Relaxed structures: PtPd4Se8

The amount of Mo in PtPd4Se8 was varied, by putting it in place of one Pd atom (site 1 of 2) in cells of 52 and 13 atoms. In each cell the atoms and the lattice relaxed.

PtPd4Se8 (R-3m), relaxed in HSE06:
{"group": "R-3m", "cell": {"a": 7.396, "c": 18.152}, "sites": [["Pd", "3a", 0, 0, 0], ["Pd", "9e", 0, 0.5, 0], ["Pt", "3b", 0, 0, 0.5], ["Se", "6c", 0, 0, 0.2612], ["Se", "18h", 0.0245, 0.5123, 0.2568]]}

PtPd4Se8 (R-3m), relaxed in HSE12s:
{"group": "R-3m", "cell": {"a": 7.382, "c": 18.099}, "sites": [["Pd", "3a", 0, 0, 0], ["Pd", "9e", 0, 0.5, 0], ["Pt", "3b", 0, 0, 0.5], ["Se", "6c", 0, 0, 0.2611], ["Se", "18h", 0.025, 0.5125, 0.2566]]}

Mo substituting for Pd (site 1 of 2) in PtPd4Se8 (R-3m), 6.25% Mo, relaxed in r2SCAN (doubtful: the result may have an error that comes from the set-up or the analysis):
52
Lattice="0.0015 -8.5128 -6.055 -7.4537 4.3034 -6.12 7.373 4.2551 -6.055" pbc="T T T"
Pt 3.59 -2.073 -15.201
Se -2.134 -3.075 -13.623
Se -3.742 -0.096 -13.614
Se -1.789 3.287 -13.614
Se 1.595 3.385 -13.623
Se 1.952 -3.158 -13.485
Se 3.71 -0.112 -13.485
Se -0.02 0.011 -13.511
Se -5.71 -3.292 -13.407
Se -0.005 6.59 -13.407
Mo 6.829 -3.943 -12.19
Pd -5.578 -1.062 -12.185
Pd -1.9 -1.031 -12.189
Pd -0.058 2.16 -12.189
Pd -1.87 5.361 -12.185
Pd -3.788 -4.238 -12.127
Pd 1.825 -1.054 -12.134
Pd 1.775 5.398 -12.127
Se -3.729 -2.088 -10.824
Se 3.705 -2.14 -10.797
Se -0.057 -1.973 -10.767
Se -1.778 1.026 -10.767
Se 1.679 1.035 -10.767
Se -0.057 4.273 -10.824
Se -7.29 -2.148 -10.744
Se -1.786 7.387 -10.744
Pt 3.682 -6.319 -9.138
Pt -0.036 0.02 -9.136
Pt 7.313 -0.031 -9.138
Se -1.743 -1.001 -7.493
Se 1.702 -0.983 -7.498
Se -0.005 2.009 -7.493
Se 0.027 -4.275 -7.396
Se 3.715 2.113 -7.396
Se -3.737 2.157 -7.431
Pd -3.761 -2.089 -6.168
Pd -0.072 4.3 -6.168
Pd -1.778 -5.41 -6.069
Pd -0.013 -2.13 -6.074
Pd 3.679 -2.125 -6.081
Pd -1.869 1.078 -6.108
Pd 1.838 1.075 -6.074
Pd 3.796 4.244 -6.069
Se 1.709 -3.279 -4.663
Se -0.032 0.018 -4.744
Se -3.735 0.11 -4.742
Se 3.694 0.158 -4.663
Se -1.964 3.178 -4.742
Se -1.715 -3.296 -4.649
Se -5.452 3.147 -4.592
Se 1.997 3.132 -4.649
Se -1.957 1.129 -1.738

Mo substituting for Pd (site 1 of 2) in PtPd4Se8 (R-3m), 6.25% Mo, relaxed in PBEsol (doubtful: the result may have an error that comes from the set-up or the analysis):
52
Lattice="-0.0086 -8.4583 -5.9687 -7.3489 4.2429 -5.9988 7.3208 4.2366 -5.9687" pbc="T T T"
Pt 3.53 -2.038 -14.955
Se -2.056 -3.091 -13.386
Se -3.672 -0.095 -13.379
Se -1.754 3.227 -13.379
Se 1.648 3.325 -13.386
Se 1.976 -3.156 -13.276
Se 3.721 -0.134 -13.276
Se 0.025 -0.015 -13.303
Se -5.613 -3.273 -13.235
Se 0.027 6.496 -13.235
Mo 6.8 -3.927 -11.953
Pd -5.487 -1.079 -11.978
Pd -1.84 -1.045 -11.99
Pd -0.016 2.115 -11.99
Pd -1.81 5.29 -11.978
Pd -3.74 -4.224 -11.946
Pd 1.857 -1.073 -11.933
Pd 1.788 5.349 -11.946
Se 3.737 -2.158 -10.633
Se -3.656 -2.101 -10.633
Se -0.016 -1.983 -10.587
Se -1.742 1.005 -10.602
Se 1.709 1.004 -10.587
Se -0.009 4.216 -10.633
Se -7.163 -2.15 -10.503
Se -1.72 7.278 -10.503
Pt 3.599 -6.276 -8.985
Pt -0.02 0.011 -8.98
Pt 7.234 0.02 -8.985
Se -1.743 -0.992 -7.368
Se -0.013 2.005 -7.368
Se 0.037 -4.247 -7.306
Se 1.696 -0.98 -7.349
Se -3.693 2.132 -7.323
Se 3.696 2.09 -7.306
Pd -1.715 -5.436 -5.996
Pd -3.714 -2.094 -6.03
Pd -0.024 -2.12 -5.977
Pd 3.636 -2.1 -5.963
Pd -1.853 1.069 -5.995
Pd 1.823 1.08 -5.977
Pd 3.849 4.202 -5.996
Pd -0.044 4.262 -6.03
Se -0.03 0.017 -4.65
Se -1.744 -3.308 -4.635
Se 1.695 -3.253 -4.591
Se -3.698 0.117 -4.627
Se 3.664 0.158 -4.591
Se -1.95 3.143 -4.627
Se -5.486 3.167 -4.594
Se 1.992 3.163 -4.635
Se -1.853 1.069 -1.783

Mo substituting for Pd (site 1 of 2) in PtPd4Se8 (R-3m), 6.25% Mo, relaxed in HSE06 (doubtful: the result may have an error that comes from the set-up or the analysis):
52
Lattice="0.0087 -8.4932 -6.059 -7.4913 4.3251 -6.1595 7.3597 4.2391 -6.059" pbc="T T T"
Se -2.218 -3.032 -13.654
Se 1.517 3.436 -13.654
Se -3.772 -0.103 -13.646
Se -1.797 3.317 -13.646
Se 1.961 -3.142 -13.468
Se 3.701 -0.128 -13.468
Se -0.042 0.023 -13.507
Se -5.761 -3.285 -13.393
Se -0.036 6.631 -13.393
Mo 6.793 -3.923 -12.221
Pd -5.617 -1.041 -12.24
Pd -1.935 -1.01 -12.226
Pd 1.796 -1.037 -12.152
Pd -0.093 2.18 -12.226
Pd -1.908 5.384 -12.24
Pd 3.775 -4.25 -12.116
Pd -3.822 -4.21 -12.144
Pd 5.568 -1.145 -12.116
Pd 1.735 5.414 -12.144
Se -3.774 -2.05 -10.901
Se -0.112 4.292 -10.901
Se -7.333 -2.102 -10.841
Se 3.669 -2.119 -10.828
Se -0.092 -1.926 -10.81
Se -1.78 1.027 -10.799
Se 1.622 1.042 -10.81
Se -1.846 7.4 -10.841
Pt 3.694 -6.319 -9.152
Pt -0.061 0.034 -9.165
Pt 7.319 -0.04 -9.152
Se -1.727 -0.985 -7.501
Se 1.657 -0.958 -7.527
Se -0.011 1.988 -7.501
Se 0.021 -4.268 -7.364
Se 3.706 2.115 -7.364
Se -3.761 2.171 -7.419
Pd -3.785 -2.062 -6.22
Pd -0.107 4.308 -6.22
Pd -0.015 -2.121 -6.09
Pd 3.674 -2.122 -6.121
Pd -1.882 1.086 -6.143
Pd 1.829 1.072 -6.09
Se -0.047 0.027 -4.798
Se -3.753 0.138 -4.805
Se -1.996 3.18 -4.805
Se 1.69 -3.287 -4.7
Se 3.691 0.179 -4.7
Se -1.67 -3.301 -4.649
Se -5.43 3.134 -4.581
Se 2.023 3.096 -4.649
Pt -3.766 2.174 -3.118
Se -2.009 1.159 -1.701

Mo substituting for Pd (site 1 of 2) in PtPd4Se8 (R-3m), 6.25% Mo, relaxed in HSE12s (doubtful: the result may have an error that comes from the set-up or the analysis):
52
Lattice="0.0111 -8.4645 -6.038 -7.5037 4.3323 -6.1658 7.336 4.2226 -6.038" pbc="T T T"
Se -2.243 -3.001 -13.639
Se -3.782 -0.081 -13.622
Se -1.821 3.315 -13.622
Se 1.477 3.442 -13.639
Se -0.06 0.034 -13.477
Se -5.768 -3.252 -13.368
Se 1.942 -3.127 -13.432
Se 3.678 -0.12 -13.432
Se -0.068 6.62 -13.368
Mo 6.776 -3.913 -12.204
Pd -5.632 -1.012 -12.224
Pd -1.954 -0.992 -12.201
Pd -0.118 2.187 -12.201
Pd -1.94 5.383 -12.224
Pd -3.833 -4.18 -12.122
Pd 3.748 -4.232 -12.081
Pd 5.539 -1.131 -12.081
Pd 1.774 -1.025 -12.121
Pd 1.703 5.409 -12.122
Se -3.795 -2.023 -10.884
Se -0.147 4.297 -10.884
Se -7.353 -2.072 -10.848
Se 3.642 -2.104 -10.797
Se -0.114 -1.911 -10.788
Se -1.787 1.031 -10.761
Se 1.597 1.053 -10.788
Se -1.883 7.403 -10.848
Pt 3.682 -6.305 -9.116
Pt -0.077 0.044 -9.146
Pt 7.301 -0.037 -9.116
Se -1.736 -0.977 -7.488
Se 1.632 -0.943 -7.525
Se -0.022 1.991 -7.488
Se -3.77 2.176 -7.413
Se 0.019 -4.25 -7.344
Se 3.69 2.107 -7.344
Pd -3.786 -2.046 -6.203
Pd -0.122 4.301 -6.203
Pd -0.024 -2.108 -6.076
Pd 3.667 -2.118 -6.104
Pd -1.894 1.093 -6.138
Pd 1.813 1.074 -6.076
Se -0.065 0.037 -4.79
Se -3.765 0.148 -4.807
Se -2.011 3.185 -4.807
Se 1.68 -3.263 -4.686
Se 3.666 0.175 -4.686
Se -1.665 -3.291 -4.626
Se -5.432 3.135 -4.573
Se 2.017 3.086 -4.626
Pt -3.768 2.175 -3.125
Se -2.013 1.162 -1.711

Mo substituting for Pd (site 1 of 2) in PtPd4Se8 (R-3m), 25% Mo, relaxed in r2SCAN (doubtful: the cells may differ in a second way, such as a distortion that only some of them made, so their differences needn't come from the stated change):
13
Lattice="3.5928 2.3313 6.0691 -3.6227 2.2152 6.1261 -0.115 -4.1162 5.9489" pbc="T T T"
Se 0.133 0.07 4.644
Pd -1.69 -1.191 5.952
Pd 1.937 -0.647 6.227
Se -1.73 1.042 7.284
Se 0.236 -2.084 7.353
Se 1.957 1.426 7.735
Pt -1.689 0.957 9.693
Se 1.735 -0.821 10.348
Se -1.897 -1.35 10.435
Se 0.067 2.433 10.714
Pd 0.077 -1.85 11.992
Mo 3.206 -1.654 12.025
Se 0.049 0.232 13.463

Mo substituting for Pd (site 1 of 2) in PtPd4Se8 (R-3m), 25% Mo, relaxed in PBEsol (doubtful: the cells may differ in a second way, such as a distortion that only some of them made, so their differences needn't come from the stated change):
13
Lattice="3.5142 2.2914 5.9196 -3.5804 2.1399 6.0115 -0.1643 -4.0314 5.8275" pbc="T T T"
Se 0.043 0.055 4.473
Pd 0.226 2.205 5.938
Pd 1.876 -0.47 6.134
Se -1.72 0.98 7.103
Se 0.243 -2.036 7.189
Se 1.904 1.481 7.726
Pt -1.726 0.906 9.507
Se 1.626 -0.848 10.04
Se -1.934 -1.399 10.186
Se 0.028 2.375 10.42
Pd 1.816 1.045 11.73
Mo 3.069 -1.683 11.753
Se -0.027 0.236 13.241

Mo substituting for Pd (site 1 of 2) in PtPd4Se8 (R-3m), 25% Mo, relaxed in HSE06 (doubtful: the cells may differ in a second way, such as a distortion that only some of them made, so their differences needn't come from the stated change):
13
Lattice="3.541 2.3309 6.0543 -3.6407 2.1985 6.159 -0.1642 -4.0508 5.9396" pbc="T T T"
Se 0.083 0.089 4.675
Pd -1.712 -1.166 5.966
Pd 1.901 -0.595 6.2
Se 0.233 -2.039 7.323
Se -1.763 1.03 7.295
Se 1.917 1.469 7.749
Pt -1.745 0.97 9.708
Se 1.628 -0.785 10.346
Se -1.995 -1.328 10.453
Se -0.006 2.451 10.721
Pd -0.034 -1.795 11.988
Mo 3.088 -1.613 12.01
Se -0.008 0.269 13.446

Mo substituting for Pd (site 1 of 2) in PtPd4Se8 (R-3m), 25% Mo, relaxed in HSE12s (doubtful: the cells may differ in a second way, such as a distortion that only some of them made, so their differences needn't come from the stated change):
13
Lattice="3.5359 2.354 6.0389 -3.6315 2.2171 6.1424 -0.1657 -4.0505 5.9097" pbc="T T T"
Se 0.079 0.108 4.671
Pd -1.712 -1.144 5.951
Se 0.225 -2.039 7.308
Se -1.755 1.051 7.271
Se 1.928 1.479 7.703
Pt -1.737 1.001 9.675
Se 1.634 -0.751 10.308
Se -1.994 -1.296 10.409
Se -0.015 2.485 10.708
Pd -0.04 -1.775 11.933
Mo 3.093 -1.568 11.961
Pd -1.74 1.601 12.317
Se -0.003 0.281 13.392
